Crystal record: Li2YScTe4 (P2/m)

This crystal was built from Li2YScSe4 (P2/m) by replacing Se by Te.

Method
We optimised the atoms and lattice with plane-wave PBEsol in GPAW, keeping the symmetry. We then ran the hybrid HSE06 (VASP) and LMBJ (VASP) on the result. For comparison we relaxed it with the machine-learned potential SevenNet-0.

Computing times, on virtual CPUs of a shared Intel Xeon server
Method | k-points | One run
PBEsol (GPAW) | 4×7×4 | 2.2 min on 2 CPUs
LMBJ (VASP) | 4×7×4 | not given
PBE0 (VASP) | 3×4×3 | not given
HSE06 (VASP) | 3×4×3 | not given
SevenNet-0 | n/a | under 1 s on 1 CPU
One run is the wall time to compute the 8-atom cell from scratch, at fixed geometry with those k-points, plus any analysis of its bands, orbitals and charges, which differs between methods.

Spin-orbit coupling is left out of the properties listed below, though the crystal holds Te. LMBJ is a local form of the modified Becke-Johnson model potential for band gaps.

Structure
The crystal is monoclinic (P2/m). Its primitive cell in fractional coordinates:
a, b, c = 7.311, 4.188, 7.256 Å; α, β, γ = 90°, 109.25°, 90°
Li 0 0 0
Li 0 0.5 0.5
Sc 0.5 0 0.5
Te 0.2455 0 0.7382
Te 0.7545 0 0.2618
Te 0.2523 0.5 0.2613
Te 0.7477 0.5 0.7387
Y 0.5 0.5 0

Li has 6 Te at 2.92 to 3.01 Å; Y has 6 Te at 3.02 Å; Sc has 6 Te at 2.93 Å.

Properties
Property | Method and value
Band gap (eV) | PBEsol gives 0.53, HSE06 gives 1.27, LMBJ gives 0.99
Formation energy (eV/atom) | PBEsol gives −1.242, SevenNet-0 gives −1.279
Volume per atom (Å³) | PBEsol gives 26.22, SevenNet-0 gives 27.57
Bulk modulus (GPa) | PBEsol gives 38, SevenNet-0 gives 35
Harmonic-mean hole mass (m_e) | PBEsol gives 0.30, LMBJ gives 0.36
Shear modulus (GPa) | PBEsol gives 24, SevenNet-0 gives 16

In PBEsol the gap is direct; the valence edge is mainly Te p; the conduction edge is mainly Sc d and Y d. PBE0 typically makes a semiconductor's gap 0.5 eV too wide. The hybrid PBE0 in the program VASP disagrees on the band gap, giving 1.92 eV.

Stability
At 0 K, PBEsol finds no imaginary vibration at the zone centre.